Crystal record: In2GaNSb2 (I-4m2)

This crystal was built from In2GaNP2 (I-4m2; itself made from InP by substitution) by replacing P by Sb.

VASP relaxed the cell in PBEsol, with PBE PAW potentials (N, Ga_d, In_d, Sb), a 520 eV cutoff, Gaussian smearing of 0.1 eV. A copy was also relaxed with the machine-learned potential PET-OMat-S.

Computing times, on virtual CPUs of a shared server
Method | k-points | One run
PBEsol (VASP) | 9×9×9 | 4.2 min on 1 CPU
LAK (VASP) | 9×9×9 | 9.6 min on 2 CPUs
PET-OMat-S | n/a | under 1 s on 1 CPU
One run is the wall time to compute the 6-atom cell from scratch, at fixed geometry with those k-points, plus any analysis of its bands, orbitals and charges, which differs between methods.

The density of states is a broadened average over interpolated bands, and can be 20% or more from the value at the Fermi level itself.

The crystal is tetragonal (I-4m2). Its primitive cell in extended XYZ format, in Å:
6
Lattice="0 -4.0812 0 -4.0812 0 0 2.0406 -2.0406 -9.09" pbc="T T T"
N 0 -2.041 -4.545
Sb -2.041 -4.081 -7.487
Sb -2.041 -4.081 -1.603
Ga 0 0 0
In -2.041 -2.041 -3.548
In 0 -4.081 -5.542

At 0 K, PET-OMat-S finds no imaginary vibration in a supercell of 24 atoms. In PBEsol it is unstable against its elements.

Property | PBEsol | PET-OMat-S
Formation energy (eV/atom) | 0.153 | 0.138
Volume per atom (Å³) | 25.23 | 26.45
Bulk modulus (GPa) | n/a | 53
Density of states at E_F (states/eV per atom) | 0.34 | n/a

It has no band gap in PBEsol.